Relaxed structures: NbW6Mo

In NbW6Mo, one Nb atom in 4 was replaced by Hf or Ta. All runs used one cell of 32 atoms, in which the atoms and the lattice relaxed.

NbW6Mo (Cmmm), relaxed in r2SCAN:
{"group": "Cmmm", "cell": {"a": 6.354, "b": 9.002, "c": 4.499}, "sites": [["Mo", "2b", 0, 0.5, 0], ["Nb", "2a", 0, 0, 0], ["W", "4e", 0.25, 0.25, 0], ["W", "4h", 0.2478, 0.5, 0.5], ["W", "4j", 0, 0.2497, 0.5]]}

NbW6Mo (Cmmm), relaxed in PBEsol:
{"group": "Cmmm", "cell": {"a": 6.321, "b": 8.945, "c": 4.478}, "sites": [["Mo", "2b", 0, 0.5, 0], ["Nb", "2a", 0, 0, 0], ["W", "4e", 0.25, 0.25, 0], ["W", "4h", 0.2481, 0.5, 0.5], ["W", "4j", 0, 0.2499, 0.5]]}

NbW6Mo (Cmmm), relaxed in HSE06:
{"group": "Cmmm", "cell": {"a": 6.343, "b": 8.977, "c": 4.485}, "sites": [["Mo", "2b", 0, 0.5, 0], ["Nb", "2a", 0, 0, 0], ["W", "4e", 0.25, 0.25, 0], ["W", "4h", 0.2476, 0.5, 0.5], ["W", "4j", 0, 0.2495, 0.5]]}

Hf substituting for Nb in NbW6Mo (Cmmm), 1 in 4, relaxed in r2SCAN:
{"group": "Fmmm", "cell": {"a": 9.003, "b": 12.725, "c": 18.039}, "sites": [["Hf", "4a", 0, 0, 0], ["Mo", "8h", 0, 0.2499, 0], ["Mo", "8i", 0, 0, 0.2504], ["Nb", "4b", 0, 0, 0.5], ["Nb", "8c", 0, 0.25, 0.25], ["W", "16j", 0.25, 0.25, 0.1255], ["W", "16k", 0.25, 0.1239, 0.25], ["W", "16m", 0, 0.1246, 0.3745], ["W", "16m", 0, 0.1262, 0.1261], ["W", "16n", 0.2497, 0, 0.1248], ["W", "16o", 0.2471, 0.1271, 0.5]]}

Hf substituting for Nb in NbW6Mo (Cmmm), 1 in 4, relaxed in PBEsol:
{"group": "Fmmm", "cell": {"a": 8.962, "b": 12.654, "c": 17.925}, "sites": [["Hf", "4a", 0, 0, 0], ["Mo", "8h", 0, 0.25, 0], ["Mo", "8i", 0, 0, 0.2503], ["Nb", "4b", 0, 0, 0.5], ["Nb", "8c", 0, 0.25, 0.25], ["W", "16j", 0.25, 0.25, 0.1253], ["W", "16k", 0.25, 0.124, 0.25], ["W", "16m", 0, 0.1246, 0.3746], ["W", "16m", 0, 0.1261, 0.126], ["W", "16n", 0.2498, 0, 0.1249], ["W", "16o", 0.2473, 0.1269, 0.5]]}

Hf substituting for Nb in NbW6Mo (Cmmm), 1 in 4, relaxed in HSE06:
{"group": "Fmmm", "cell": {"a": 8.978, "b": 12.709, "c": 17.986}, "sites": [["Hf", "4a", 0, 0, 0], ["Mo", "8h", 0, 0.2499, 0], ["Mo", "8i", 0, 0, 0.2504], ["Nb", "4b", 0, 0, 0.5], ["Nb", "8c", 0, 0.25, 0.25], ["W", "16j", 0.25, 0.25, 0.1257], ["W", "16k", 0.25, 0.1238, 0.25], ["W", "16m", 0, 0.1245, 0.3744], ["W", "16m", 0, 0.1264, 0.1262], ["W", "16n", 0.2496, 0, 0.1246], ["W", "16o", 0.2467, 0.1273, 0.5]]}

Ta substituting for Nb in NbW6Mo (Cmmm), 1 in 4, relaxed in r2SCAN:
{"group": "Fmmm", "cell": {"a": 8.997, "b": 12.711, "c": 18.002}, "sites": [["Mo", "8h", 0, 0.2496, 0], ["Mo", "8i", 0, 0, 0.2502], ["Nb", "4b", 0, 0, 0.5], ["Nb", "8c", 0, 0.25, 0.25], ["Ta", "4a", 0, 0, 0], ["W", "16j", 0.25, 0.25, 0.1252], ["W", "16k", 0.25, 0.1239, 0.25], ["W", "16m", 0, 0.125, 0.375], ["W", "16m", 0, 0.1251, 0.1251], ["W", "16n", 0.2497, 0, 0.1247], ["W", "16o", 0.2497, 0.1262, 0.5]]}

Ta substituting for Nb in NbW6Mo (Cmmm), 1 in 4, relaxed in PBEsol:
{"group": "Fmmm", "cell": {"a": 8.956, "b": 12.642, "c": 17.892}, "sites": [["Mo", "8h", 0, 0.2497, 0], ["Mo", "8i", 0, 0, 0.2502], ["Nb", "4b", 0, 0, 0.5], ["Nb", "8c", 0, 0.25, 0.25], ["Ta", "4a", 0, 0, 0], ["W", "16j", 0.25, 0.25, 0.1251], ["W", "16k", 0.25, 0.124, 0.25], ["W", "16m", 0, 0.125, 0.375], ["W", "16m", 0, 0.1251, 0.1251], ["W", "16n", 0.2498, 0, 0.1248], ["W", "16o", 0.2496, 0.1261, 0.5]]}

Ta substituting for Nb in NbW6Mo (Cmmm), 1 in 4, relaxed in HSE06:
{"group": "Fmmm", "cell": {"a": 8.97, "b": 12.69, "c": 17.954}, "sites": [["Mo", "8h", 0, 0.2497, 0], ["Mo", "8i", 0, 0, 0.2502], ["Nb", "4b", 0, 0, 0.5], ["Nb", "8c", 0, 0.25, 0.25], ["Ta", "4a", 0, 0, 0], ["W", "16j", 0.25, 0.25, 0.1254], ["W", "16k", 0.25, 0.1238, 0.25], ["W", "16m", 0, 0.125, 0.375], ["W", "16m", 0, 0.1252, 0.1252], ["W", "16n", 0.2497, 0, 0.1246], ["W", "16o", 0.2495, 0.1264, 0.5]]}
